Crystal record: Zr2Mo2CN (P2/m)

The starting structure is that of Ta2N (P-3m1), with half of the N replaced by C and Ta replaced by equal parts of Zr and Mo in one ordered arrangement.

We optimised the atoms and lattice with plane-wave PBEsol, keeping the symmetry. For comparison we relaxed it with the hybrid HSE06.

Computing times, on virtual CPUs of a shared AMD EPYC server
Method | k-points | One run
PBEsol | 8×12×7 | 58 s on 1 CPU
r2SCAN+D3(BJ) | 8×12×7 | 37 s on 1 CPU
HSE06 | 7×10×6 | 52 s on 4 CPUs
HSEsol | 7×10×6 | 50 s on 4 CPUs
PBEsol+DMFT (w2dynamics) | 12×8×6 | not given
One run is the wall time to compute the 6-atom cell from scratch, at fixed geometry with those k-points, plus any analysis of its bands, orbitals and charges, which differs between methods. DMFT's k-points and times are for primitive cells, which can have fewer atoms, and one run covers its bands and all the iterations of its loop.

The formation energy's elemental references include diamond-cubic C. The plasma energy is the unscreened one, from the bands' slopes on the Fermi surface, which was sampled on a fine grid of its own, and not on the k-mesh. It is not the plasmon's energy, which is shifted by transitions between bands. Among metals that have been measured, Drude fits to optical data mostly come within 10% of such values for simple and noble metals. They are up to about 40% lower for transition metals and their compounds, and lower still for strongly correlated ones. The mean over directions is a root mean square. The resistivity is only the part that phonons cause in a perfect, ordered crystal, by the Boltzmann equation with harmonic phonons and no thermal expansion. In tests, half of 74 compounds measured 1.1 to 2 times r2SCAN's value, or 1.2 to 2.1 times PBEsol's, in part from their defects. A quarter measured more, carbides often several times as much, and a few about a third less than was computed. The mean over directions is the inverse of the mean conductivity, and is near a polycrystal's value. HSE06 tends to make a metal's bands too wide and its moments too large, so a GGA is often nearer to measurement.

The crystal is monoclinic (P2/m). Its primitive cell in extended XYZ format, in Å:
6
Lattice="4.9256 0 0.1385 0 3.1505 0 0.1517 0 5.3967" pbc="T T T"
C 0.076 1.575 2.698
N 0 0 0
Zr 1.461 1.575 4.436
Zr 3.616 1.575 1.099
Mo 3.938 0 3.784
Mo 1.14 0 1.752

At 0 K, PBEsol finds no imaginary vibration in a supercell of 144 atoms.

Property | Method and value
Formation energy (eV/atom) | PBEsol gives −0.705, HSE06 gives −0.666
Volume per atom (Å³) | PBEsol gives 13.95, HSE06 gives 14.03
Resistivity from phonons at 300 K (mean over directions), in μΩ cm | PBEsol gives 26.6
Drude plasma energy (mean over directions), in eV | PBEsol gives 3.72

It has no band gap in PBEsol, and the states at the Fermi level are mainly Mo d and Zr d. It has none in HSE06 or HSEsol either. Dynamical mean-field theory (PBEsol+DMFT in w2dynamics; U = 3.7 eV and J = 0.53 eV on Mo d; a static U of 6 eV on N p) describes the paramagnet at 600 K. Such results depend on U and J, and some true Mott insulators stay metals. The paramagnet is a Fermi liquid. It has a mass enhancement of 1.1 and no large unscreened d moment.